Relaxed structures: W3MoSe8

Biaxial strain was applied to W3MoSe8 in the (010) plane. Positive strain is tensile. Indices refer to the conventional cell of the ordered crystal (Imm2). On the hexagonal axes of the simpler crystal in which Mo and W aren't told apart, (010) is of the type {0001}. The atoms and the rest of the lattice relaxed, so that the only stress is the imposed one.

W3MoSe8 (Imm2), -1.6% biaxial strain in the (010) plane, relaxed in PBE+D3(BJ) (VASP):
{"group": "Imm2", "cell": {"a": 3.228, "b": 25.704, "c": 5.591}, "sites": [["Mo", "2b", 0, 0.5, 0.3325], ["Se", "4d", 0, 0.0662, 0.6672], ["Se", "4d", 0, 0.1836, 0.3334], ["Se", "4d", 0, 0.3164, 0.3333], ["Se", "4d", 0, 0.4339, 0.666], ["W", "2a", 0, 0, 0.3342], ["W", "4d", 0, 0.25, 0.6667]]}

W3MoSe8 (Imm2), -0.8% biaxial strain in the (010) plane, relaxed in PBE+D3(BJ) (VASP):
{"group": "Imm2", "cell": {"a": 3.254, "b": 25.623, "c": 5.637}, "sites": [["Mo", "2b", 0, 0.5, 0.6676], ["Se", "4d", 0, 0.066, 0.3329], ["Se", "4d", 0, 0.1838, 0.6666], ["Se", "4d", 0, 0.3162, 0.6667], ["Se", "4d", 0, 0.4341, 0.3339], ["W", "2a", 0, 0, 0.6658], ["W", "4d", 0, 0.25, 0.3333]]}

W3MoSe8 (Imm2), +0.8% biaxial strain in the (010) plane, relaxed in PBE+D3(BJ) (VASP):
{"group": "Imm2", "cell": {"a": 3.307, "b": 25.462, "c": 5.728}, "sites": [["Mo", "2b", 0, 0.5, 0.6677], ["Se", "4d", 0, 0.0656, 0.3331], ["Se", "4d", 0, 0.1841, 0.6666], ["Se", "4d", 0, 0.3158, 0.6667], ["Se", "4d", 0, 0.4344, 0.3337], ["W", "2a", 0, 0, 0.6657], ["W", "4d", 0, 0.25, 0.3333]]}

W3MoSe8 (Imm2), +1.6% biaxial strain in the (010) plane, relaxed in PBE+D3(BJ) (VASP):
{"group": "Imm2", "cell": {"a": 3.333, "b": 25.385, "c": 5.773}, "sites": [["Mo", "2b", 0, 0.5, 0.3323], ["Se", "4d", 0, 0.0655, 0.6668], ["Se", "4d", 0, 0.1843, 0.3334], ["Se", "4d", 0, 0.3157, 0.3333], ["Se", "4d", 0, 0.4346, 0.6665], ["W", "2a", 0, 0, 0.3344], ["W", "4d", 0, 0.25, 0.6667]]}

W3MoSe8 (Imm2), +1.6% biaxial strain in the (010) plane, other dimensions held, relaxed in PBE+D3(BJ) (VASP):
{"group": "Imm2", "cell": {"a": 3.333, "b": 25.54, "c": 5.773}, "sites": [["Mo", "2b", 0, 0.5, 0.3323], ["Se", "4d", 0, 0.0651, 0.6667], ["Se", "4d", 0, 0.1847, 0.3334], ["Se", "4d", 0, 0.3153, "1/3"], ["Se", "4d", 0, 0.435, 0.6665], ["W", "2a", 0, 0, 0.3344], ["W", "4d", 0, 0.25, 0.6667]]}
